Relaxed structures from a DFT study of Na on Ge's site in GeSi (F-43m)

They can include metastable forms and reference structures, such as a clean host or a free molecule. Learned potentials proposed many of the starting structures, and made any amorphous part.

A periodic cell (Ge63NaSi64, charge -2, atomic moments summing to 0.5 μB), relaxed in r2SCAN:
128
Lattice="-11.0936 0 11.0936 0 11.0936 11.0936 -11.0936 11.0936 0" pbc="T T T"
Ge -2.786 0.063 2.785
Ge -11.03 8.285 2.797
Si -4.148 4.149 4.15
Si -9.672 9.719 4.144
Si -12.444 12.499 4.142
Si -6.926 6.927 4.152
Ge -5.537 5.538 5.539
Ge -8.317 8.315 5.54
Ge -11.086 11.083 5.534
Ge -5.545 11.085 5.545
Ge -13.855 13.853 5.538
Si -6.925 4.148 6.926
Si -9.7 6.911 6.924
Si -4.15 6.927 6.928
Si -12.473 9.695 6.93
Si -6.93 9.691 6.932
Si -15.256 12.464 6.917
Si -9.702 12.473 6.924
Si -12.48 15.247 6.927
Ge -8.314 5.537 8.315
Ge -11.084 8.307 8.312
Ge -5.539 8.315 8.32
Ge -13.864 11.087 8.311
Ge -8.316 11.089 8.317
Ge -16.629 13.853 8.313
Ge -11.088 13.864 8.316
Ge -13.855 16.639 8.322
Si -9.695 4.135 9.696
Si -12.47 6.918 9.701
Si -6.923 6.912 9.702
Si -15.252 9.7 9.702
Si -9.701 9.695 9.702
Si -4.143 9.722 9.673
Si -18.032 12.47 9.691
Si -12.479 12.474 9.7
Si -6.923 12.474 9.703
Si -15.257 15.249 9.701
Si -9.701 15.255 9.703
Si -12.446 18.035 9.676
Ge -2.797 8.287 11.032
Ge -11.085 5.524 11.086
Ge -13.862 8.309 11.086
Ge -8.312 8.308 11.085
Ge -16.645 11.087 11.087
Ge -11.09 11.088 11.09
Ge -5.534 11.084 11.088
Ge -19.444 13.819 11.1
Ge -13.865 13.864 11.088
Ge -8.315 13.864 11.09
Ge -16.664 16.603 11.102
Ge -11.092 16.642 11.093
Na -11.684 21.541 11.683
Si -20.882 12.395 12.365
Si -4.141 12.502 12.445
Si -9.672 18.034 12.447
Si -12.471 4.128 12.47
Si -15.249 6.92 12.477
Si -9.701 6.918 12.47
Si -18.041 9.695 12.469
Si -12.476 9.695 12.478
Si -6.929 9.695 12.474
Si -15.253 12.472 12.473
Si -9.7 12.474 12.48
Si -18.051 15.212 12.462
Si -12.478 15.245 12.479
Si -6.926 15.247 12.481
Si -15.257 18.008 12.451
Si -13.279 20 13.281
Ge -19.431 11.129 13.818
Ge -22.127 13.844 13.825
Ge -13.851 5.531 13.852
Ge -16.638 8.32 13.854
Ge -11.084 8.309 13.863
Ge -13.862 11.09 13.864
Ge -8.31 11.088 13.865
Ge -16.643 13.859 13.863
Ge -11.087 13.864 13.867
Ge -5.538 13.853 13.857
Ge -19.406 16.625 13.861
Ge -13.859 16.643 13.859
Ge -8.32 16.638 13.857
Ge -16.625 19.41 13.852
Si -18.024 12.462 15.242
Si -20.801 15.248 15.245
Si -15.241 15.244 15.241
Si -18.018 18.024 15.238
Si -15.236 20.807 15.236
Si -12.476 6.92 15.25
Si -15.248 9.696 15.251
Si -9.701 9.7 15.253
Si -12.472 12.471 15.255
Si -6.916 12.465 15.258
Si -9.7 15.248 15.259
Si -12.449 18.007 15.257
Ge -13.851 8.32 16.642
Ge -11.086 11.087 16.648
Ge -19.408 13.861 16.626
Ge -13.863 13.859 16.643
Ge -8.313 13.853 16.632
Ge -22.177 16.632 16.637
Ge -16.63 16.636 16.631
Ge -19.405 19.404 16.639
Ge -13.851 19.41 16.625
Ge -11.101 16.602 16.666
Ge -16.651 22.151 16.651
Si -12.467 9.698 18.045
Si -15.242 12.462 18.024
Si -9.692 12.47 18.036
Si -18.02 15.244 18.019
Si -20.802 18.022 18.022
Si -15.237 18.025 18.017
Si -18.042 20.799 18.043
Si -12.463 15.212 18.052
Ge -13.818 11.133 19.433
Ge -11.102 13.818 19.447
Ge -16.627 13.861 19.407
Ge -19.405 16.64 19.404
Ge -13.861 16.626 19.406
Ge -22.119 19.446 19.428
Ge -16.638 19.403 19.406
Ge -19.434 22.151 19.435
Si -15.247 15.25 20.8
Si -18.019 18.02 20.801
Si -12.367 12.397 20.889
Si -20.869 20.904 20.877
Ge -13.828 13.848 22.126
Ge -19.422 19.442 22.12
Ge -16.636 16.632 22.178

A periodic cell (Ge63NaSi64, charge -3), relaxed in r2SCAN:
128
Lattice="-11.0936 0 11.0936 0 11.0936 11.0936 -11.0936 11.0936 0" pbc="T T T"
Ge -8.286 8.275 0.044
Ge -5.537 2.771 2.774
Ge -8.322 5.558 2.762
Si -9.713 9.719 4.108
Si -12.481 12.486 4.133
Si -4.155 4.171 4.164
Si -6.934 6.947 4.157
Ge -5.541 5.56 5.549
Ge -8.332 8.343 5.528
Ge -16.604 11.078 5.526
Ge -11.09 11.092 5.525
Ge -13.857 13.865 5.544
Ge -8.317 2.773 5.555
Si -6.926 4.17 6.938
Si -9.695 6.937 6.924
Si -4.149 6.944 6.943
Si -12.474 9.71 6.924
Si -6.919 9.705 6.925
Si -15.25 12.486 6.926
Si -9.705 12.477 6.926
Si -12.474 15.262 6.924
Ge -8.287 0.06 8.303
Ge -8.32 5.548 8.33
Ge -11.09 8.316 8.316
Ge -5.525 8.339 8.337
Ge -0.068 8.287 8.318
Ge -13.865 11.092 8.316
Ge -8.309 11.092 8.315
Ge -16.637 13.864 8.328
Ge -11.09 13.867 8.316
Ge -13.856 16.642 8.331
Ge -8.306 16.627 8.322
Si -9.696 4.139 9.707
Si -12.471 6.925 9.709
Si -6.916 6.936 9.707
Si -15.25 9.706 9.705
Si -9.696 9.704 9.704
Si -4.11 9.715 9.719
Si -18.038 12.523 9.744
Si -12.475 12.48 9.705
Si -6.92 12.477 9.712
Si -9.7 15.249 9.708
Si -15.246 15.253 9.709
Si -12.524 18.044 9.758
Ge -11.087 5.528 11.097
Ge -13.863 8.313 11.094
Ge -8.309 8.315 11.1
Ge -16.646 11.092 11.093
Ge -11.085 11.089 11.096
Ge -5.522 11.09 11.099
Ge -13.859 13.862 11.101
Ge -8.308 13.866 11.1
Ge -16.633 16.632 11.106
Ge -11.088 16.645 11.095
Ge -19.45 13.852 11.171
Ge -13.853 19.444 11.189
Si -20.974 12.384 12.321
Si -12.361 20.936 12.346
Si -12.481 4.146 12.492
Si -15.256 6.932 12.482
Si -9.702 6.926 12.484
Si -18.06 9.747 12.501
Si -12.473 9.702 12.486
Si -6.919 9.709 12.486
Si -15.255 12.479 12.486
Si -9.696 12.48 12.488
Si -4.131 12.483 12.49
Si -18.024 15.252 12.473
Si -12.474 15.26 12.487
Si -6.917 15.261 12.483
Si -15.259 18.02 12.485
Si -9.744 18.054 12.513
Ge -19.484 11.189 13.813
Ge -22.15 13.826 13.826
Ge -11.182 19.454 13.842
Ge -13.812 22.146 13.818
Ge -13.855 5.557 13.87
Ge -16.648 8.335 13.853
Ge -11.083 8.315 13.879
Ge -13.858 11.091 13.873
Ge -8.306 11.092 13.878
Ge -16.645 13.862 13.878
Ge -11.089 13.863 13.874
Ge -19.404 16.629 13.872
Ge -13.867 16.638 13.883
Ge -16.633 19.404 13.879
Si -18.034 12.451 15.244
Si -20.807 15.224 15.229
Si -15.216 20.812 15.226
Si -12.467 6.93 15.274
Si -15.251 9.703 15.259
Si -9.694 9.707 15.266
Si -12.471 12.477 15.271
Si -6.916 12.485 15.264
Si -15.243 15.238 15.263
Si -9.694 15.259 15.254
Si -18.029 18.029 15.261
Si -12.464 18.024 15.265
Ge -16.63 11.106 16.642
Ge -19.403 13.856 16.628
Ge -22.151 16.617 16.633
Ge -16.636 16.631 16.647
Ge -11.094 16.632 16.644
Ge -13.865 19.401 16.639
Ge -13.848 8.333 16.656
Ge -11.08 11.091 16.664
Ge -13.859 13.86 16.666
Ge -19.405 19.409 16.658
Si -15.229 12.449 18.049
Si -18.019 15.234 18.032
Si -12.446 15.241 18.044
Si -20.806 18.031 18.048
Si -15.242 18.021 18.037
Si -18.012 20.82 18.03
Si -12.501 9.747 18.066
Si -9.727 12.521 18.052
Ge -16.615 13.854 19.416
Ge -13.854 16.619 19.414
Ge -16.637 19.402 19.415
Ge -13.803 11.184 19.5
Ge -11.156 13.831 19.479
Si -19.987 19.975 19.969
Si -15.198 15.204 20.821
Si -18 18 20.823
Si -12.289 12.336 21.005
Na -21.509 21.492 21.61
Ge -13.796 13.802 22.167
Ge -16.595 16.598 22.169

A periodic cell (Ge63NaSi64, charge -1), relaxed in r2SCAN:
128
Lattice="-11.0936 0 11.0936 0 11.0936 11.0936 -11.0936 11.0936 0" pbc="T T T"
Ge -2.724 0.201 2.728
Ge -5.549 2.79 2.76
Ge -8.326 5.569 2.768
Ge -11.083 8.284 2.849
Si -9.684 9.742 4.15
Si -4.149 4.166 4.15
Si -6.928 6.945 4.159
Si -12.413 12.553 4.167
Ge -8.285 2.762 5.527
Ge -2.757 2.79 5.549
Ge -5.537 5.549 5.54
Ge -8.325 8.324 5.543
Ge -11.091 11.093 5.548
Ge -13.829 8.287 5.56
Si -6.922 4.163 6.927
Si -9.702 6.92 6.927
Si -4.155 6.946 6.929
Si -12.472 9.704 6.939
Si -6.927 9.705 6.927
Si -15.242 12.458 6.895
Si -9.699 12.488 6.927
Si -12.475 15.271 6.941
Ge -8.268 0.068 8.271
Ge -8.319 5.537 8.322
Ge -2.762 5.572 8.328
Ge -16.643 8.323 8.327
Ge -11.082 8.312 8.318
Ge -5.542 8.324 8.325
Ge -13.86 11.094 8.314
Ge -8.313 11.095 8.313
Ge -16.613 13.857 8.289
Ge -11.092 13.866 8.318
Ge -8.324 16.645 8.325
Si -9.701 4.134 9.704
Si -12.47 6.927 9.704
Si -6.925 6.921 9.704
Si -15.246 9.711 9.705
Si -9.698 9.706 9.7
Si -4.149 9.741 9.686
Si -18.004 12.514 9.713
Si -12.476 12.48 9.707
Si -6.926 12.487 9.701
Si -15.243 15.246 9.687
Si -9.706 15.252 9.709
Si -12.463 18.055 9.72
Ge -16.628 5.543 11.092
Ge -11.084 5.532 11.088
Ge -19.399 8.342 11.101
Ge -13.857 8.316 11.088
Ge -8.314 8.313 11.085
Ge -2.852 8.279 11.086
Ge -16.636 11.095 11.09
Ge -11.088 11.086 11.091
Ge -5.546 11.094 11.093
Ge -19.47 13.804 11.124
Ge -13.864 13.867 11.092
Ge -8.315 13.865 11.096
Ge -16.683 16.562 11.076
Ge -11.092 16.642 11.095
Na -11.524 21.362 11.502
Si -20.914 12.327 12.344
Si -4.166 12.551 12.417
Si -15.313 17.949 12.44
Si -12.469 4.138 12.47
Si -15.246 6.937 12.479
Si -9.7 6.928 12.473
Si -18.028 9.741 12.502
Si -12.479 9.707 12.482
Si -6.936 9.704 12.475
Si -15.254 12.487 12.482
Si -9.705 12.48 12.479
Si -18.066 15.207 12.47
Si -12.48 15.255 12.483
Si -6.94 15.273 12.477
Si -9.717 18.052 12.468
Si -13.267 20.155 13.271
Ge -5.554 8.289 13.833
Ge -19.436 11.171 13.839
Ge -22.11 13.848 13.806
Ge -13.85 5.541 13.853
Ge -16.636 8.327 13.861
Ge -11.084 8.316 13.861
Ge -13.865 11.097 13.868
Ge -8.31 11.096 13.864
Ge -16.645 13.87 13.873
Ge -11.089 13.867 13.868
Ge -19.402 16.64 13.864
Ge -13.864 16.648 13.868
Si -15.09 20.712 15.095
Si -12.475 6.936 15.248
Si -9.701 9.712 15.248
Si -6.892 12.457 15.249
Si -9.684 15.245 15.25
Si -20.791 15.257 15.235
Si -15.245 15.258 15.25
Si -15.251 9.711 15.257
Si -18.018 12.472 15.255
Si -12.481 12.488 15.258
Si -18.028 18.035 15.253
Si -12.436 17.954 15.312
Ge -11.088 5.543 16.632
Ge -13.854 8.327 16.64
Ge -8.323 8.324 16.646
Ge -16.639 11.1 16.64
Ge -11.088 11.095 16.637
Ge -19.405 13.873 16.631
Ge -16.637 16.645 16.64
Ge -16.563 22.118 16.569
Ge -13.871 13.868 16.651
Ge -11.076 16.566 16.683
Si -12.498 9.744 18.033
Si -15.254 12.469 18.023
Si -9.713 12.513 18.009
Si -18.024 15.258 18.027
Si -20.803 18.024 18.024
Si -15.251 18.032 18.032
Si -17.99 20.801 17.993
Si -12.466 15.21 18.066
Ge -11.094 8.352 19.409
Ge -13.835 11.173 19.441
Ge -16.629 13.872 19.408
Ge -13.86 16.637 19.407
Ge -11.123 13.81 19.469
Si -20.633 20.763 20.649
Si -15.235 15.256 20.796
Si -18.019 18.019 20.805
Si -12.342 12.339 20.914
Ge -13.806 13.848 22.112

A periodic cell (Ge63NaSi64, charge -1), relaxed in r2SCAN:
128
Lattice="-11.0936 0 11.0936 0 11.0936 11.0936 -11.0936 11.0936 0" pbc="T T T"
Ge -5.544 5.55 0.007
Ge -0.039 2.832 2.82
Ge -8.308 5.52 2.789
Ge -5.55 8.328 2.781
Ge -8.284 11.065 2.816
Si -12.481 12.463 4.147
Si -4.157 4.157 4.158
Si -6.933 6.934 4.164
Si -9.718 9.695 4.159
Ge -5.549 5.539 5.55
Ge -13.866 8.322 5.546
Ge -8.316 8.328 5.548
Ge -11.091 11.093 5.549
Ge -13.866 13.85 5.535
Ge -11.091 5.546 5.558
Ge -2.774 8.322 5.558
Ge -16.64 11.093 5.555
Ge -5.511 11.105 5.598
Ge -8.321 13.862 5.55
Ge -11.099 16.669 5.6
Si -6.94 4.156 6.939
Si -9.699 6.943 6.937
Si -4.164 6.929 6.94
Si -12.479 9.709 6.936
Si -6.92 9.706 6.944
Si -15.249 12.48 6.938
Si -9.703 12.48 6.943
Si -12.488 15.246 6.933
Ge -13.872 5.554 8.322
Ge -8.323 5.551 8.326
Ge -16.654 8.325 8.332
Ge -11.092 8.321 8.327
Ge -5.544 8.316 8.337
Ge -13.868 11.088 8.327
Ge -8.313 11.091 8.327
Ge -16.651 13.85 8.319
Ge -11.097 13.861 8.324
Ge -13.89 16.603 8.317
Ge -8.322 16.642 8.33
Ge -0.023 8.334 8.354
Si -9.744 4.161 9.668
Si -12.481 6.934 9.713
Si -6.921 6.923 9.722
Si -15.261 9.71 9.716
Si -9.702 9.707 9.714
Si -4.141 9.719 9.696
Si -18.04 12.453 9.689
Si -12.482 12.479 9.714
Si -6.923 12.48 9.713
Si -15.277 15.246 9.72
Si -9.71 15.248 9.714
Si -12.502 17.991 9.692
Ge -8.316 2.794 11.003
Ge -11.093 5.543 11.102
Ge -13.868 8.322 11.1
Ge -8.316 8.315 11.099
Ge -2.771 8.308 11.075
Ge -16.649 11.093 11.104
Ge -11.094 11.09 11.102
Ge -5.533 11.088 11.095
Ge -13.874 13.861 11.098
Ge -8.313 13.864 11.098
Ge -16.639 16.628 11.124
Ge -11.097 16.637 11.098
Ge -8.343 19.405 11.09
Na -21.625 11.665 11.803
Si -4.122 12.485 12.45
Si -12.405 20.704 12.408
Si -12.507 4.152 12.461
Si -15.255 6.942 12.493
Si -9.707 6.937 12.489
Si -18.038 9.695 12.479
Si -12.483 9.707 12.493
Si -6.929 9.71 12.481
Si -15.253 12.478 12.491
Si -9.705 12.482 12.486
Si -18.071 15.21 12.5
Si -12.483 15.247 12.484
Si -6.916 15.243 12.487
Si -15.251 18.024 12.479
Si -9.692 17.999 12.499
Si -19.979 13.314 13.267
Ge -13.792 22.168 13.783
Ge -13.864 5.547 13.867
Ge -11.097 8.317 13.878
Ge -13.87 11.091 13.881
Ge -8.32 11.089 13.873
Ge -16.646 13.846 13.881
Ge -5.524 13.845 13.862
Ge -11.096 13.862 13.876
Ge -19.427 16.638 13.881
Ge -13.87 16.638 13.872
Ge -16.633 19.415 13.867
Ge -11.099 19.376 13.879
Si -15.229 20.798 15.23
Si -12.483 6.934 15.271
Si -15.258 9.711 15.275
Si -9.713 9.711 15.264
Si -18.001 12.449 15.296
Si -12.483 12.479 15.267
Si -6.929 12.476 15.257
Si -15.26 15.246 15.257
Si -9.707 15.243 15.271
Si -20.82 15.28 15.294
Si -18.033 18.029 15.254
Si -12.483 18.005 15.275
Ge -16.646 16.642 16.644
Ge -11.1 11.09 16.659
Ge -8.324 13.848 16.657
Ge -13.869 13.871 16.654
Ge -19.42 19.416 16.651
Si -18.028 15.247 18.036
Si -12.48 15.265 18.029
Si -15.262 18.034 18.032
Si -12.5 9.718 18.05
Si -15.219 12.472 18.069
Si -9.737 12.492 18.057
Si -20.807 18.05 18.063
Si -18.064 20.798 18.058
Ge -16.626 13.871 19.425
Ge -11.177 13.851 19.427
Ge -13.817 11.145 19.468
Ge -8.419 11.073 19.487
Si -15.246 15.262 20.815
Si -18.026 18.019 20.812
Si -12.34 12.367 20.91
Si -20.927 20.779 20.92
Ge -13.832 13.839 22.112

A periodic cell (Ge26NaSi27, charge -1), relaxed in r2SCAN:
54
Lattice="-8.3202 0 8.3202 0 8.3202 8.3202 -8.3202 8.3202 0" pbc="T T T"
Si -4.184 4.158 4.104
Si -6.946 6.938 4.112
Si -9.71 9.688 4.11
Ge -2.799 2.748 5.476
Ge -5.554 5.557 5.502
Ge -8.323 8.316 5.517
Ge -0.049 5.588 5.622
Si -6.978 4.163 6.844
Si -12.499 9.665 6.848
Si -9.72 6.928 6.9
Si -4.14 6.912 6.914
Si -6.929 9.703 6.91
Si -9.764 12.452 6.912
Ge -5.584 2.747 8.153
Ge -8.329 5.534 8.289
Ge -11.112 8.318 8.287
Ge -5.544 8.293 8.289
Ge -8.334 11.083 8.286
Ge -11.172 13.768 8.328
Na -16.143 8.827 9.174
Si -4.14 9.708 9.641
Si -9.744 15.101 9.626
Si -9.74 4.155 9.666
Si -12.506 6.931 9.672
Si -6.952 6.933 9.683
Si -9.708 9.695 9.68
Si -6.932 12.47 9.671
Si -12.632 12.321 9.771
Si -14.43 10.55 10.448
Ge -2.747 8.302 11.007
Ge -5.553 11.061 11.043
Ge -8.345 2.87 11.141
Ge -5.597 5.545 11.1
Ge -11.106 5.558 11.061
Ge -13.799 8.32 11.129
Ge -8.344 8.299 11.083
Ge -11.083 11.049 11.102
Ge -8.334 13.838 11.065
Si -12.504 15.244 12.448
Si -9.74 6.935 12.492
Si -12.41 9.655 12.549
Si -6.965 9.718 12.454
Si -9.71 12.467 12.468
Si -15.294 12.527 12.557
Ge -11.114 13.857 13.837
Ge -5.64 8.29 13.862
Ge -8.4 11.046 13.853
Ge -13.852 11.091 13.852
Ge -11.009 8.35 13.959
Si -12.474 12.473 15.259
Si -9.503 9.553 15.382
Si -15.414 15.327 15.364
Ge -11.044 11.041 16.543
Ge -13.916 13.889 16.58

A periodic cell (Ge63NaSi64, charge -1), relaxed in r2SCAN:
128
Lattice="-11.0936 0 11.0936 0 11.0936 11.0936 -11.0936 11.0936 0" pbc="T T T"
Ge -5.552 5.544 0.011
Ge -0.049 2.823 2.822
Ge -2.776 5.544 2.779
Ge -5.556 8.319 2.79
Ge -8.31 11.043 2.809
Si -4.158 4.151 4.166
Si -6.938 6.923 4.173
Si -9.723 9.679 4.17
Si -12.487 12.459 4.154
Ge -13.868 13.844 5.545
Ge -8.329 2.748 5.581
Ge -11.095 5.545 5.564
Ge -5.552 5.529 5.558
Ge -13.866 8.316 5.555
Ge -8.317 8.319 5.559
Ge -2.783 8.317 5.557
Ge -16.639 11.09 5.562
Ge -11.092 11.088 5.554
Ge -8.334 13.857 5.551
Ge -11.097 16.662 5.594
Si -9.704 6.939 6.945
Si -4.169 6.925 6.94
Si -12.48 9.705 6.945
Si -6.919 9.707 6.939
Si -12.486 15.243 6.936
Si -6.944 4.153 6.952
Si -15.25 12.476 6.95
Si -9.708 12.476 6.951
Ge -8.331 5.546 8.334
Ge -16.66 8.318 8.34
Ge -11.098 8.314 8.337
Ge -5.545 8.316 8.334
Ge -13.873 11.08 8.338
Ge -8.312 11.086 8.326
Ge -16.657 13.843 8.331
Ge -11.102 13.857 8.329
Ge -5.544 13.869 8.329
Ge -13.889 16.603 8.315
Ge -8.33 16.634 8.334
Ge -0.041 8.325 8.35
Si -9.746 4.157 9.685
Si -12.489 6.929 9.722
Si -6.928 6.929 9.719
Si -15.268 9.703 9.728
Si -9.704 9.707 9.715
Si -4.143 9.717 9.697
Si -18.049 12.457 9.71
Si -12.486 12.476 9.72
Si -6.926 12.475 9.715
Si -15.27 15.242 9.718
Si -9.713 15.24 9.721
Si -12.504 17.985 9.699
Ge -8.3 2.816 11.04
Ge -11.098 5.542 11.111
Ge -13.876 8.313 11.111
Ge -8.322 8.313 11.101
Ge -16.656 11.086 11.115
Ge -11.1 11.082 11.105
Ge -5.534 11.084 11.099
Ge -13.876 13.856 11.104
Ge -8.314 13.857 11.106
Ge -11.099 16.627 11.107
Ge -16.616 16.655 11.111
Ge -13.849 19.412 11.081
Ge -8.347 19.384 11.107
Na -21.615 11.732 11.719
Si -12.36 20.723 12.385
Si -12.513 4.149 12.465
Si -15.266 6.932 12.501
Si -9.709 6.937 12.495
Si -18.045 9.683 12.486
Si -12.49 9.703 12.498
Si -6.933 9.707 12.483
Si -15.257 12.476 12.497
Si -9.71 12.476 12.489
Si -4.125 12.48 12.457
Si -12.486 15.241 12.494
Si -6.916 15.234 12.496
Si -18.029 15.261 12.474
Si -15.235 18.039 12.486
Si -9.696 17.98 12.516
Si -19.983 13.301 13.298
Ge -13.786 22.161 13.782
Ge -11.103 8.312 13.884
Ge -13.877 11.085 13.887
Ge -8.323 11.085 13.877
Ge -5.526 13.835 13.875
Ge -16.657 13.856 13.87
Ge -11.098 13.854 13.884
Ge -19.42 16.637 13.879
Ge -13.872 16.634 13.878
Ge -8.31 16.596 13.897
Ge -16.634 19.417 13.871
Ge -11.102 19.371 13.882
Si -15.225 20.796 15.236
Si -12.488 6.928 15.276
Si -15.268 9.709 15.279
Si -9.717 9.707 15.267
Si -18.033 12.459 15.268
Si -12.492 12.478 15.274
Si -6.936 12.471 15.269
Si -15.267 15.243 15.257
Si -9.713 15.233 15.285
Si -20.82 15.273 15.285
Si -18.035 18.035 15.261
Si -12.486 18.003 15.277
Ge -16.655 16.636 16.645
Ge -16.628 11.114 16.669
Ge -11.103 11.086 16.661
Ge -13.881 13.868 16.659
Ge -19.428 19.415 16.662
Si -12.51 9.719 18.046
Si -18.04 15.243 18.035
Si -12.488 15.265 18.03
Si -15.271 18.03 18.033
Si -15.241 12.469 18.058
Si -9.748 12.486 18.068
Si -20.813 18.043 18.067
Si -18.066 20.798 18.067
Ge -11.182 13.854 19.434
Ge -13.881 16.646 19.417
Ge -13.835 11.144 19.457
Ge -8.424 11.075 19.501
Si -15.259 15.26 20.813
Si -18.035 18.012 20.816
Si -12.377 12.375 20.893
Si -20.924 20.742 20.922
Ge -13.847 13.842 22.116

A periodic cell (Ge63NaSi64, charge -1), relaxed in r2SCAN:
128
Lattice="-11.0936 0 11.0936 0 11.0936 11.0936 -11.0936 11.0936 0" pbc="T T T"
Ge -5.553 5.545 0.016
Ge -0.057 2.808 2.81
Ge -2.776 5.543 2.788
Ge -5.549 8.314 2.791
Ge -8.295 11.03 2.803
Si -4.161 4.147 4.171
Si -6.938 6.92 4.171
Si -9.724 9.684 4.16
Si -12.495 12.455 4.157
Ge -13.865 8.321 5.546
Ge -8.327 13.858 5.548
Ge -8.333 2.752 5.58
Ge -11.092 5.546 5.556
Ge -5.552 5.532 5.56
Ge -8.324 8.316 5.551
Ge -2.777 8.31 5.565
Ge -16.643 11.085 5.561
Ge -11.092 11.09 5.55
Ge -5.53 11.101 5.58
Ge -13.865 13.851 5.552
Ge -11.084 16.661 5.587
Si -9.702 6.93 6.942
Si -4.165 6.918 6.948
Si -12.48 9.704 6.939
Si -6.929 9.702 6.936
Si -15.256 12.476 6.944
Si -9.704 12.475 6.944
Si -12.479 15.247 6.936
Si -6.94 4.147 6.952
Ge -13.868 5.544 8.331
Ge -8.33 5.539 8.334
Ge -16.649 8.316 8.333
Ge -11.094 8.316 8.328
Ge -5.563 8.306 8.326
Ge -13.871 11.087 8.331
Ge -8.319 11.084 8.326
Ge -16.65 13.849 8.336
Ge -11.098 13.857 8.326
Ge -5.544 13.864 8.331
Ge -13.877 16.61 8.327
Ge -8.322 16.633 8.332
Ge -2.761 11.093 8.357
Ge -11.087 19.426 8.37
Si -9.735 4.153 9.7
Si -12.482 6.932 9.719
Si -6.932 6.919 9.721
Si -15.261 9.703 9.721
Si -9.707 9.702 9.716
Si -4.169 9.69 9.704
Si -18.044 12.45 9.705
Si -12.485 12.474 9.717
Si -6.931 12.47 9.714
Si -15.267 15.245 9.725
Si -9.711 15.242 9.717
Si -12.489 18.002 9.704
Ge -8.297 2.802 11.045
Ge -11.096 5.545 11.11
Ge -13.873 8.317 11.109
Ge -8.321 8.314 11.102
Ge -16.65 11.088 11.113
Ge -11.096 11.088 11.105
Ge -5.54 11.085 11.101
Ge -13.877 13.855 11.105
Ge -8.32 13.854 11.102
Ge -11.098 16.628 11.106
Ge -16.624 16.656 11.118
Ge -13.853 19.414 11.086
Ge -8.341 19.402 11.075
Na -21.613 11.741 11.702
Si -12.438 20.82 12.377
Si -12.509 4.157 12.471
Si -15.257 6.929 12.499
Si -9.71 6.938 12.497
Si -18.033 9.67 12.475
Si -12.486 9.704 12.497
Si -6.934 9.702 12.489
Si -15.257 12.473 12.5
Si -9.708 12.472 12.496
Si -4.154 12.477 12.485
Si -12.485 15.24 12.492
Si -6.933 15.239 12.493
Si -18.03 15.254 12.487
Si -15.236 18.037 12.487
Si -9.7 18.011 12.49
Si -19.996 13.283 13.293
Ge -11.108 19.426 13.829
Ge -13.837 22.153 13.825
Ge -11.103 8.316 13.886
Ge -13.877 11.083 13.888
Ge -8.323 11.082 13.884
Ge -5.547 13.849 13.881
Ge -16.648 13.86 13.879
Ge -11.101 13.854 13.885
Ge -19.424 16.638 13.88
Ge -13.868 16.636 13.877
Ge -8.323 16.619 13.883
Ge -16.636 19.409 13.876
Si -12.482 18.027 15.25
Si -12.483 6.925 15.279
Si -15.26 9.7 15.282
Si -9.716 9.702 15.275
Si -18.025 12.457 15.267
Si -12.487 12.468 15.276
Si -6.94 12.472 15.274
Si -15.258 15.243 15.263
Si -9.71 15.235 15.275
Si -20.822 15.262 15.276
Si -18.036 18.025 15.263
Si -15.249 20.801 15.252
Ge -11.103 11.084 16.669
Ge -13.87 13.862 16.661
Ge -16.646 16.634 16.65
Ge -19.419 19.409 16.665
Si -18.037 15.24 18.034
Si -12.485 15.247 18.04
Si -15.258 18.028 18.033
Si -12.487 9.692 18.057
Si -15.241 12.469 18.057
Si -9.723 12.464 18.071
Si -20.81 18.042 18.069
Si -18.046 20.8 18.053
Ge -11.138 13.825 19.461
Ge -19.473 22.137 19.475
Si -15.269 15.263 20.809
Si -18.031 18.014 20.811
Si -12.486 12.409 20.874
Si -20.911 20.821 20.925
Ge -13.874 13.856 22.164
